Relaxed structures: TeOSe

In TeOSe, a fraction x of the Se atoms was replaced by S. Every composition used one cell of 12 atoms with 4 of these sites, and the atoms and the lattice relaxed.

TeOSe (P21/m), relaxed in LDA (VASP):
{"group": "P2_1/m", "cell": {"a": 4.046, "b": 3.707, "c": 7.393, "beta": 95.84}, "sites": [["O", "2e", 0.224, 0.25, 0.4977], ["Se", "2e", 0.2905, 0.75, 0.864], ["Te", "2e", 0.0877, 0.75, 0.315]]}

TeOSe (P21/m), relaxed in BEEF-vdW (VASP) (doubtful: it relaxed to a cell whose proportions differ from the given one's by over 8%):
{"group": "P2_1/m", "cell": {"a": 4.533, "b": 3.739, "c": 8.943, "beta": 100.09}, "sites": [["O", "2e", 0.218, 0.25, 0.5121], ["Se", "2e", 0.2531, 0.75, 0.8296], ["Te", "2e", 0.0556, 0.75, 0.343]]}

TeOSe (P21/m), relaxed in HSE06+D3(BJ) (our DFT code):
{"group": "P2_1/m", "cell": {"a": 4.161, "b": 3.673, "c": 7.508, "beta": 95.47}, "sites": [["O", "2e", 0.2172, 0.25, 0.498], ["Se", "2e", 0.2815, 0.75, 0.8585], ["Te", "2e", 0.068, 0.75, 0.3162]]}

Te4O4Se3S (Cm), relaxed in r2SCAN+D3(BJ) (our DFT code):
{"group": "Cm", "cell": {"a": 8.581, "b": 7.335, "c": 8.453, "beta": 114.01}, "sites": [["O", "2a", 0.4814, 0, 0.5015], ["O", "2a", 0.4842, 0.5, 0.5004], ["O", "4b", 0.2666, 0.2557, 0.5024], ["S", "2a", 0.4199, 0.5, 0.8424], ["Se", "2a", 0.4085, 0, 0.8529], ["Se", "4b", 0.3371, 0.2517, 0.1467], ["Te", "2a", 0.2524, 0.5, 0.3252], ["Te", "2a", 0.256, 0, 0.3177], ["Te", "4b", 0.4951, 0.2536, 0.6809]]}

Te4O4Se3S (Cm), relaxed in rVV10 (our DFT code):
{"group": "Cm", "cell": {"a": 8.529, "b": 7.545, "c": 8.415, "beta": 113.11}, "sites": [["O", "2a", 0.4858, 0, 0.5005], ["O", "2a", 0.4861, 0.5, 0.4975], ["O", "4b", 0.2634, 0.253, 0.5046], ["S", "2a", 0.4192, 0.5, 0.8483], ["Se", "2a", 0.4095, 0, 0.8615], ["Se", "4b", 0.3374, 0.2513, 0.1392], ["Te", "2a", 0.2494, 0.5, 0.321], ["Te", "2a", 0.2535, 0, 0.3186], ["Te", "4b", 0.4975, 0.2541, 0.6825]]}

Te4O4Se3S (Cm), relaxed in HSE06+D3(BJ) (our DFT code):
{"group": "Cm", "cell": {"a": 8.339, "b": 7.278, "c": 8.168, "beta": 115.07}, "sites": [["O", "2a", 0.4828, 0, 0.5033], ["O", "2a", 0.4855, 0.5, 0.5027], ["O", "4b", 0.265, 0.2555, 0.5003], ["S", "2a", 0.4225, 0.5, 0.8508], ["Se", "2a", 0.4104, 0, 0.8607], ["Se", "4b", 0.3353, 0.2525, 0.1387], ["Te", "2a", 0.2456, 0.5, 0.3191], ["Te", "2a", 0.2496, 0, 0.3109], ["Te", "4b", 0.0015, 0.2463, 0.6873]]}

Te2O2SeS (Pm), relaxed in r2SCAN+D3(BJ) (our DFT code):
{"group": "Pm", "cell": {"a": 4.284, "b": 3.635, "c": 7.654, "beta": 96.26}, "sites": [["O", "1a", 0.2217, 0, 0.5041], ["O", "1b", 0.7862, 0.5, 0.5024], ["S", "1b", 0.2631, 0.5, 0.8458], ["Se", "1a", 0.7211, 0, 0.1428], ["Te", "1a", 0.9429, 0, 0.6852], ["Te", "1b", 0.065, 0.5, 0.3198]]}

Te2O2SeS (Pm), relaxed in rVV10 (our DFT code):
{"group": "Pm", "cell": {"a": 4.262, "b": 3.738, "c": 7.681, "beta": 97.18}, "sites": [["O", "1a", 0.2313, 0, 0.5069], ["O", "1b", 0.7786, 0.5, 0.5001], ["S", "1b", 0.2684, 0.5, 0.8536], ["Se", "1a", 0.7127, 0, 0.1349], ["Te", "1a", 0.9401, 0, 0.6868], ["Te", "1b", 0.0688, 0.5, 0.3177]]}

Te2O2SeS (Pm), relaxed in LDA (VASP):
{"group": "Pm", "cell": {"a": 4.035, "b": 3.641, "c": 7.225, "beta": 95.96}, "sites": [["O", "1a", 0.2313, 0, 0.5023], ["O", "1b", 0.778, 0.5, 0.5037], ["S", "1b", 0.2736, 0.5, 0.8594], ["Se", "1a", 0.7075, 0, 0.1297], ["Te", "1a", 0.9168, 0, 0.6925], ["Te", "1b", 0.0928, 0.5, 0.3123]]}

Te2O2SeS (Pm), relaxed in BEEF-vdW (VASP) (doubtful: it relaxed to a cell whose proportions differ from the given one's by over 8%):
{"group": "Pm", "cell": {"a": 4.555, "b": 3.669, "c": 8.688, "beta": 100.07}, "sites": [["O", "1a", 0.2235, 0, 0.5168], ["O", "1b", 0.7865, 0.5, 0.49], ["S", "1b", 0.2348, 0.5, 0.826], ["Se", "1a", 0.747, 0, 0.1628], ["Te", "1a", 0.9488, 0, 0.6644], ["Te", "1b", 0.0595, 0.5, 0.34]]}

Te2O2SeS (Pm), relaxed in HSE06+D3(BJ) (our DFT code):
{"group": "Pm", "cell": {"a": 4.162, "b": 3.605, "c": 7.358, "beta": 95.61}, "sites": [["O", "1a", 0.2236, 0, 0.5024], ["O", "1b", 0.7855, 0.5, 0.5039], ["S", "1b", 0.266, 0.5, 0.8532], ["Se", "1a", 0.7166, 0, 0.1358], ["Te", "1a", 0.9366, 0, 0.6906], ["Te", "1b", 0.0718, 0.5, 0.314]]}

Te4O4SeS3 (Cm), relaxed in r2SCAN+D3(BJ) (our DFT code):
{"group": "Cm", "cell": {"a": 8.567, "b": 7.21, "c": 8.282, "beta": 114.95}, "sites": [["O", "2a", 0.4803, 0, 0.4962], ["O", "2a", 0.4871, 0.5, 0.4992], ["O", "4b", 0.2662, 0.2572, 0.4996], ["S", "2a", 0.4168, 0, 0.8437], ["S", "4b", 0.3329, 0.2493, 0.1514], ["Se", "2a", 0.4162, 0.5, 0.8648], ["Te", "2a", 0.2505, 0, 0.305], ["Te", "2a", 0.2531, 0.5, 0.3207], ["Te", "4b", 0.4988, 0.2473, 0.6843]]}

Te4O4SeS3 (Cm), relaxed in rVV10 (our DFT code):
{"group": "Cm", "cell": {"a": 8.531, "b": 7.408, "c": 8.227, "beta": 114.02}, "sites": [["O", "2a", 0.4854, 0.5, 0.4958], ["O", "2a", 0.4883, 0, 0.4938], ["O", "4b", 0.2637, 0.2449, 0.5017], ["S", "2a", 0.423, 0, 0.8562], ["S", "4b", 0.3308, 0.2497, 0.1433], ["Se", "2a", 0.4118, 0.5, 0.8684], ["Te", "2a", 0.248, 0, 0.3149], ["Te", "2a", 0.2507, 0.5, 0.3077], ["Te", "4b", 0.0019, 0.2534, 0.6865]]}

Te4O4SeS3 (Cm), relaxed in HSE06+D3(BJ) (our DFT code):
{"group": "Cm", "cell": {"a": 8.322, "b": 7.149, "c": 8.036, "beta": 115.57}, "sites": [["O", "2a", 0.4829, 0, 0.4981], ["O", "2a", 0.488, 0.5, 0.5001], ["O", "4b", 0.2652, 0.2546, 0.4981], ["S", "2a", 0.4204, 0, 0.8519], ["S", "4b", 0.3305, 0.249, 0.1446], ["Se", "2a", 0.4153, 0.5, 0.8694], ["Te", "2a", 0.2444, 0, 0.3029], ["Te", "2a", 0.2479, 0.5, 0.3134], ["Te", "4b", 0.0049, 0.2529, 0.6895]]}

TeOS (P21/m), relaxed in r2SCAN+D3(BJ) (our DFT code):
{"group": "P2_1/m", "cell": {"a": 4.274, "b": 3.574, "c": 7.429, "beta": 95.91}, "sites": [["O", "2e", 0.2189, 0.25, 0.5007], ["S", "2e", 0.2642, 0.75, 0.8526], ["Te", "2e", 0.062, 0.75, 0.3111]]}

TeOS (P21/m), relaxed in rVV10 (our DFT code):
{"group": "P2_1/m", "cell": {"a": 4.256, "b": 3.671, "c": 7.448, "beta": 96.86}, "sites": [["O", "2e", 0.2274, 0.25, 0.5034], ["S", "2e", 0.27, 0.75, 0.8603], ["Te", "2e", 0.0653, 0.75, 0.309]]}

TeOS (P21/m), relaxed in LDA (VASP):
{"group": "P2_1/m", "cell": {"a": 4.011, "b": 3.582, "c": 7.044, "beta": 95.78}, "sites": [["O", "2e", 0.2289, 0.25, 0.5], ["S", "2e", 0.2751, 0.75, 0.865], ["Te", "2e", 0.0899, 0.75, 0.3043]]}

TeOS (P21/m), relaxed in HSE06+D3(BJ) (our DFT code):
{"group": "P2_1/m", "cell": {"a": 4.152, "b": 3.544, "c": 7.192, "beta": 95.45}, "sites": [["O", "2e", 0.2205, 0.25, 0.4997], ["S", "2e", 0.2672, 0.75, 0.8583], ["Te", "2e", 0.0683, 0.75, 0.3067]]}
